Relaxed structures: La2Rh2Ga

In La2Rh2Ga, a fraction x of the Ga atoms was replaced by In. Every composition used one cell of 10 atoms with 2 of these sites, and the atoms and the lattice relaxed.

La2Rh2Ga (Cmce), relaxed in PBEsol (VASP):
{"group": "Cmce", "cell": {"a": 5.877, "b": 9.866, "c": 7.308}, "sites": [["Ga", "4a", 0, 0, 0], ["La", "8f", 0, 0.1599, 0.5953], ["Rh", "8e", 0.25, 0.1011, 0.25]]}

La4Rh4InGa (C2/m), relaxed in PBEsol (VASP):
{"group": "C2/m", "cell": {"a": 9.876, "b": 5.931, "c": 7.48, "beta": 90.42}, "sites": [["Ga", "2a", 0, 0, 0], ["In", "2d", 0, 0.5, 0.5], ["La", "4i", 0.159, 0, 0.59], ["La", "4i", 0.159, 0.5, 0.9016], ["Rh", "8j", 0.1079, 0.2475, 0.2337]]}

La2Rh2In (Cmce), relaxed in PBEsol (VASP):
{"group": "Cmce", "cell": {"a": 6.005, "b": 10.246, "c": 7.383}, "sites": [["In", "4a", 0, 0, 0], ["La", "8f", 0, 0.1576, 0.5853], ["Rh", "8e", 0.25, 0.1232, 0.25]]}
